Relaxed structures: GdCoSi3

Films of GdCoSi3 with (100) faces were cut to different thicknesses. Each has the bulk's composition, and bare surfaces. The in-plane lattice was held at the bulk's, and all atoms relaxed.

The (100) surface of GdCoSi3 (I4mm), 4.0 Å film, spin-polarized, relaxed in PBEsol:
10
Lattice="4.0277 0 0 0 9.4684 0 0 0 15.0145" pbc="T T F"
Si 0 2.525 6.415
Co 2.014 1.473 6.495
Si 0 7.174 6.49
Si 2.014 8.643 6.457
Gd 2.014 4.848 6.659
Gd 0 0.114 8.356
Si 2.014 2.44 8.524
Co 0 6.207 8.519
Si 0 3.909 8.557
Si 2.014 7.259 8.599

The (100) surface of GdCoSi3 (I4mm), 4.0 Å film, spin-polarized, relaxed in r2SCAN:
10
Lattice="4.0518 0 0 0 9.5171 0 0 0 15.0145" pbc="T T F"
Si 2.026 8.634 6.347
Co 2.026 1.437 6.515
Si 0 2.586 6.467
Si 0 7.265 6.519
Gd 2.026 4.868 6.652
Gd 0 0.11 8.363
Si 2.026 2.507 8.495
Co 0 6.195 8.5
Si 2.026 7.345 8.548
Si 0 3.875 8.667

The (100) surface of GdCoSi3 (I4mm), 6.0 Å film, spin-polarized, relaxed in PBEsol:
15
Lattice="4.0277 0 0 0 9.4684 0 0 0 17.0289" pbc="T T F"
Si 2.014 8.698 6.412
Si 0 2.444 6.525
Si 0 7.204 6.463
Co 2.014 1.484 6.57
Gd 2.014 4.802 6.616
Gd 0 0.02 8.514
Si 2.014 2.458 8.514
Si 0 4.036 8.514
Co 0 6.236 8.514
Si 2.014 7.242 8.514
Gd 2.014 4.802 10.413
Co 2.014 1.484 10.459
Si 0 2.444 10.504
Si 0 7.204 10.566
Si 2.014 8.698 10.616

The (100) surface of GdCoSi3 (I4mm), 6.0 Å film, spin-polarized, relaxed in r2SCAN:
15
Lattice="4.0518 0 0 0 9.5171 0 0 0 17.0289" pbc="T T F"
Si 2.026 8.738 6.406
Si 0 2.457 6.516
Si 0 7.256 6.464
Co 2.026 1.496 6.568
Gd 2.026 4.819 6.602
Gd 0 0.026 8.514
Si 2.026 2.469 8.514
Si 0 4.048 8.514
Co 0 6.263 8.514
Si 2.026 7.274 8.514
Gd 2.026 4.819 10.427
Co 2.026 1.496 10.46
Si 0 2.457 10.513
Si 0 7.256 10.565
Si 2.026 8.738 10.623

The (100) surface of GdCoSi3 (I4mm), 8.1 Å film, spin-polarized, relaxed in PBEsol:
20
Lattice="4.0277 0 0 0 9.4684 0 0 0 19.0434" pbc="T T F"
Si 2.014 8.705 6.402
Si 0 2.46 6.519
Si 0 7.208 6.471
Co 2.014 1.478 6.585
Gd 2.014 4.774 6.636
Gd 0 0.019 8.499
Si 2.014 2.447 8.52
Si 0 4.049 8.525
Co 0 6.24 8.53
Si 2.014 7.212 8.501
Co 2.014 1.506 10.514
Si 0 2.478 10.543
Gd 2.014 4.753 10.545
Si 0 7.181 10.524
Si 2.014 8.783 10.518
Gd 0 0.04 12.407
Co 0 6.212 12.459
Si 2.014 7.194 12.524
Si 2.014 2.474 12.573
Si 0 3.971 12.641

The (100) surface of GdCoSi3 (I4mm), 8.1 Å film, spin-polarized, relaxed in r2SCAN:
20
Lattice="4.0518 0 0 0 9.5171 0 0 0 19.0434" pbc="T T F"
Si 2.026 8.724 6.386
Si 0 2.476 6.534
Si 0 7.253 6.463
Co 2.026 1.482 6.561
Gd 2.026 4.813 6.615
Gd 0 0.015 8.494
Si 2.026 2.458 8.506
Si 0 4.074 8.515
Co 0 6.275 8.535
Si 2.026 7.251 8.501
Co 2.026 1.517 10.508
Si 0 2.493 10.543
Gd 2.026 4.774 10.55
Si 0 7.217 10.537
Si 2.026 8.832 10.528
Gd 0 0.054 12.429
Co 0 6.241 12.482
Si 2.026 7.234 12.509
Si 2.026 2.495 12.58
Si 0 3.965 12.657
